Relaxed structures: Sr3Cu2Zn2As4

Biaxial strain was applied to Sr3Cu2Zn2As4 in the (0001) plane. Positive strain is tensile. Indices refer to the conventional cell of the ordered crystal (P-3m1). The atoms and the rest of the lattice relaxed, so that the only stress is the imposed one.

Sr3Cu2Zn2As4 (P-3m1), relaxed in PBEsol (GPAW):
{"group": "P-3m1", "cell": {"a": 4.211, "c": 15.642}, "sites": [["As", "2d", "1/3", "2/3", 0.395], ["As", "2d", "1/3", "2/3", 0.8646], ["Cu", "2d", "1/3", "2/3", 0.1368], ["Sr", "1a", 0, 0, 0], ["Sr", "2c", 0, 0, 0.2714], ["Zn", "2d", "1/3", "2/3", 0.5597]]}

Sr3Cu2Zn2As4 (P-3m1), -1.2% biaxial strain in the (0001) plane, relaxed in r2SCAN (VASP):
{"group": "P-3m1", "cell": {"a": 4.189, "c": 15.944}, "sites": [["As", "2d", "1/3", "2/3", 0.3958], ["As", "2d", "1/3", "2/3", 0.8644], ["Cu", "2d", "1/3", "2/3", 0.1364], ["Sr", "1a", 0, 0, 0], ["Sr", "2c", 0, 0, 0.271], ["Zn", "2d", "1/3", "2/3", 0.5589]]}

Sr3Cu2Zn2As4 (P-3m1), -1.2% biaxial strain in the (0001) plane, relaxed in PBEsol (GPAW):
{"group": "P-3m1", "cell": {"a": 4.161, "c": 15.781}, "sites": [["As", "2d", "1/3", "2/3", 0.3952], ["As", "2d", "1/3", "2/3", 0.8645], ["Cu", "2d", "1/3", "2/3", 0.1368], ["Sr", "1a", 0, 0, 0], ["Sr", "2c", 0, 0, 0.2715], ["Zn", "2d", "1/3", "2/3", 0.5588]]}

Sr3Cu2Zn2As4 (P-3m1), +1.2% biaxial strain in the (0001) plane, relaxed in r2SCAN (VASP):
{"group": "P-3m1", "cell": {"a": 4.29, "c": 15.717}, "sites": [["As", "2d", "1/3", "2/3", 0.3956], ["As", "2d", "1/3", "2/3", 0.8645], ["Cu", "2d", "1/3", "2/3", 0.1364], ["Sr", "1a", 0, 0, 0], ["Sr", "2c", 0, 0, 0.2712], ["Zn", "2d", "1/3", "2/3", 0.5597]]}

Sr3Cu2Zn2As4 (P-3m1), +1.2% biaxial strain in the (0001) plane, relaxed in PBEsol (GPAW):
{"group": "P-3m1", "cell": {"a": 4.262, "c": 15.519}, "sites": [["As", "2d", "1/3", "2/3", 0.3948], ["As", "2d", "1/3", "2/3", 0.8646], ["Cu", "2d", "1/3", "2/3", 0.1369], ["Sr", "1a", 0, 0, 0], ["Sr", "2c", 0, 0, 0.2712], ["Zn", "2d", "1/3", "2/3", 0.5603]]}

Sr3Cu2Zn2As4 (P-3m1), +2.4% biaxial strain in the (0001) plane, relaxed in r2SCAN (VASP):
{"group": "P-3m1", "cell": {"a": 4.341, "c": 15.608}, "sites": [["As", "2d", "1/3", "2/3", 0.3955], ["As", "2d", "1/3", "2/3", 0.8646], ["Cu", "2d", "1/3", "2/3", 0.1364], ["Sr", "1a", 0, 0, 0], ["Sr", "2c", 0, 0, 0.2712], ["Zn", "2d", "1/3", "2/3", 0.5601]]}

Sr3Cu2Zn2As4 (P-3m1), +2.4% biaxial strain in the (0001) plane, relaxed in PBEsol (GPAW):
{"group": "P-3m1", "cell": {"a": 4.312, "c": 15.398}, "sites": [["As", "2d", "1/3", "2/3", 0.3946], ["As", "2d", "1/3", "2/3", 0.8647], ["Cu", "2d", "1/3", "2/3", 0.1369], ["Sr", "1a", 0, 0, 0], ["Sr", "2c", 0, 0, 0.2711], ["Zn", "2d", "1/3", "2/3", 0.5609]]}

Sr3Cu2Zn2As4 (P-3m1), +2.4% biaxial strain in the (0001) plane, other dimensions held, relaxed in r2SCAN (VASP):
{"group": "P-3m1", "cell": {"a": 4.341, "c": 15.828}, "sites": [["As", "2d", "1/3", "2/3", 0.3962], ["As", "2d", "1/3", "2/3", 0.8644], ["Cu", "2d", "1/3", "2/3", 0.1365], ["Sr", "1a", 0, 0, 0], ["Sr", "2c", 0, 0, 0.2715], ["Zn", "2d", "1/3", "2/3", 0.5597]]}

Sr3Cu2Zn2As4 (P-3m1), +2.4% biaxial strain in the (0001) plane, other dimensions held, relaxed in PBEsol (GPAW):
{"group": "P-3m1", "cell": {"a": 4.312, "c": 15.642}, "sites": [["As", "2d", "1/3", "2/3", 0.3954], ["As", "2d", "1/3", "2/3", 0.8645], ["Cu", "2d", "1/3", "2/3", 0.1369], ["Sr", "1a", 0, 0, 0], ["Sr", "2c", 0, 0, 0.2714], ["Zn", "2d", "1/3", "2/3", 0.5602]]}
